Relaxed structures: W2RuPt

In W2RuPt, every Pt atom was replaced by Al, Cu or Ag. Each began in the structure of W2RuPt, and the atoms and the lattice relaxed within its symmetry.

W2RuPt (Cmmm), relaxed in PBEsol (our DFT code):
{"group": "Cmmm", "cell": {"a": 5.491, "b": 7.824, "c": 2.75}, "sites": [["Pt", "2d", 0, 0, 0.5], ["Ru", "2c", 0, 0.5, 0.5], ["W", "4e", 0.25, 0.25, 0]]}

W2RuPt (Cmmm), relaxed in optB88-vdW (VASP):
{"group": "Cmmm", "cell": {"a": 5.544, "b": 7.9, "c": 2.778}, "sites": [["Pt", "2d", 0, 0, 0.5], ["Ru", "2c", 0, 0.5, 0.5], ["W", "4e", 0.25, 0.25, 0]]}

W2RuPt (Cmmm), relaxed in SOGGA11 (VASP):
{"group": "Cmmm", "cell": {"a": 5.537, "b": 7.877, "c": 2.774}, "sites": [["Pt", "2d", 0, 0, 0.5], ["Ru", "2c", 0, 0.5, 0.5], ["W", "4e", 0.25, 0.25, 0]]}

W2RuPt (Cmmm), relaxed in rSCAN (VASP):
{"group": "Cmmm", "cell": {"a": 5.502, "b": 7.844, "c": 2.756}, "sites": [["Pt", "2d", 0, 0, 0.5], ["Ru", "2c", 0, 0.5, 0.5], ["W", "4e", 0.25, 0.25, 0]]}

W2RuPt (Cmmm), relaxed in HSE06 (our DFT code):
{"group": "Cmmm", "cell": {"a": 5.494, "b": 7.833, "c": 2.75}, "sites": [["Pt", "2d", 0, 0, 0.5], ["Ru", "2c", 0, 0.5, 0.5], ["W", "4e", 0.25, 0.25, 0]]}

W2RuPt (Cmmm), relaxed in HISS (our DFT code):
{"group": "Cmmm", "cell": {"a": 5.479, "b": 7.815, "c": 2.739}, "sites": [["Pt", "2d", 0, 0, 0.5], ["Ru", "2c", 0, 0.5, 0.5], ["W", "4e", 0.25, 0.25, 0]]}

W2RuCu (Cmmm), relaxed in PBEsol (our DFT code):
{"group": "Cmmm", "cell": {"a": 5.355, "b": 7.702, "c": 2.727}, "sites": [["Cu", "2d", 0, 0, 0.5], ["Ru", "2c", 0, 0.5, 0.5], ["W", "4e", 0.25, 0.25, 0]]}

W2RuCu (Cmmm), relaxed in SOGGA11 (VASP):
{"group": "Cmmm", "cell": {"a": 5.419, "b": 7.839, "c": 2.759}, "sites": [["Cu", "2d", 0, 0, 0.5], ["Ru", "2c", 0, 0.5, 0.5], ["W", "4e", 0.25, 0.25, 0]]}

W2RuCu (Cmmm), relaxed in rSCAN (VASP):
{"group": "Cmmm", "cell": {"a": 5.353, "b": 7.731, "c": 2.731}, "sites": [["Cu", "2d", 0, 0, 0.5], ["Ru", "2c", 0, 0.5, 0.5], ["W", "4e", 0.25, 0.25, 0]]}

W2RuCu (Cmmm), relaxed in HSE06 (our DFT code):
{"group": "Cmmm", "cell": {"a": 5.376, "b": 7.713, "c": 2.732}, "sites": [["Cu", "2d", 0, 0, 0.5], ["Ru", "2c", 0, 0.5, 0.5], ["W", "4e", 0.25, 0.25, 0]]}

W2RuCu (Cmmm), relaxed in HISS (our DFT code):
{"group": "Cmmm", "cell": {"a": 5.37, "b": 7.673, "c": 2.727}, "sites": [["Cu", "2d", 0, 0, 0.5], ["Ru", "2c", 0, 0.5, 0.5], ["W", "4e", 0.25, 0.25, 0]]}

W2RuAg (Cmmm), relaxed in PBEsol (our DFT code):
{"group": "Cmmm", "cell": {"a": 5.465, "b": 7.987, "c": 2.761}, "sites": [["Ag", "2d", 0, 0, 0.5], ["Ru", "2c", 0, 0.5, 0.5], ["W", "4e", 0.25, 0.25, 0]]}

W2RuAg (Cmmm), relaxed in optB88-vdW (VASP):
{"group": "Cmmm", "cell": {"a": 5.511, "b": 8.088, "c": 2.783}, "sites": [["Ag", "2d", 0, 0, 0.5], ["Ru", "2c", 0, 0.5, 0.5], ["W", "4e", 0.25, 0.25, 0]]}

W2RuAg (Cmmm), relaxed in SOGGA11 (VASP):
{"group": "Cmmm", "cell": {"a": 5.519, "b": 8.097, "c": 2.79}, "sites": [["Ag", "2d", 0, 0, 0.5], ["Ru", "2c", 0, 0.5, 0.5], ["W", "4e", 0.25, 0.25, 0]]}

W2RuAg (Cmmm), relaxed in rSCAN (VASP):
{"group": "Cmmm", "cell": {"a": 5.47, "b": 8.035, "c": 2.764}, "sites": [["Ag", "2d", 0, 0, 0.5], ["Ru", "2c", 0, 0.5, 0.5], ["W", "4e", 0.25, 0.25, 0]]}

W2RuAg (Cmmm), relaxed in HSE06 (our DFT code):
{"group": "Cmmm", "cell": {"a": 5.475, "b": 8.01, "c": 2.764}, "sites": [["Ag", "2d", 0, 0, 0.5], ["Ru", "2c", 0, 0.5, 0.5], ["W", "4e", 0.25, 0.25, 0]]}

W2RuAg (Cmmm), relaxed in HISS (our DFT code):
{"group": "Cmmm", "cell": {"a": 5.464, "b": 7.987, "c": 2.758}, "sites": [["Ag", "2d", 0, 0, 0.5], ["Ru", "2c", 0, 0.5, 0.5], ["W", "4e", 0.25, 0.25, 0]]}

W2RuCu (Cmmm), held on the lattice of W2RuPt, relaxed in r2SCAN (our DFT code):
{"group": "Cmmm", "cell": {"a": 5.513, "b": 7.858, "c": 2.762}, "sites": [["Cu", "2d", 0, 0, 0.5], ["Ru", "2c", 0, 0.5, 0.5], ["W", "4e", 0.25, 0.25, 0]]}

W2RuCu (Cmmm), held on the lattice of W2RuPt, relaxed in PBEsol (our DFT code):
{"group": "Cmmm", "cell": {"a": 5.491, "b": 7.824, "c": 2.75}, "sites": [["Cu", "2d", 0, 0, 0.5], ["Ru", "2c", 0, 0.5, 0.5], ["W", "4e", 0.25, 0.25, 0]]}

W2RuCu (Cmmm), held on the lattice of W2RuPt, relaxed in SOGGA11 (VASP):
{"group": "Cmmm", "cell": {"a": 5.537, "b": 7.877, "c": 2.774}, "sites": [["Cu", "2d", 0, 0, 0.5], ["Ru", "2c", 0, 0.5, 0.5], ["W", "4e", 0.25, 0.25, 0]]}

W2RuCu (Cmmm), held on the lattice of W2RuPt, relaxed in rSCAN (VASP):
{"group": "Cmmm", "cell": {"a": 5.502, "b": 7.845, "c": 2.756}, "sites": [["Cu", "2d", 0, 0, 0.5], ["Ru", "2c", 0, 0.5, 0.5], ["W", "4e", 0.25, 0.25, 0]]}

W2RuCu (Cmmm), held on the lattice of W2RuPt, relaxed in HSE06 (our DFT code):
{"group": "Cmmm", "cell": {"a": 5.494, "b": 7.835, "c": 2.749}, "sites": [["Cu", "2d", 0, 0, 0.5], ["Ru", "2c", 0, 0.5, 0.5], ["W", "4e", 0.25, 0.25, 0]]}

W2RuCu (Cmmm), held on the lattice of W2RuPt, relaxed in HISS (our DFT code):
{"group": "Cmmm", "cell": {"a": 5.479, "b": 7.815, "c": 2.739}, "sites": [["Cu", "2d", 0, 0, 0.5], ["Ru", "2c", 0, 0.5, 0.5], ["W", "4e", 0.25, 0.25, 0]]}
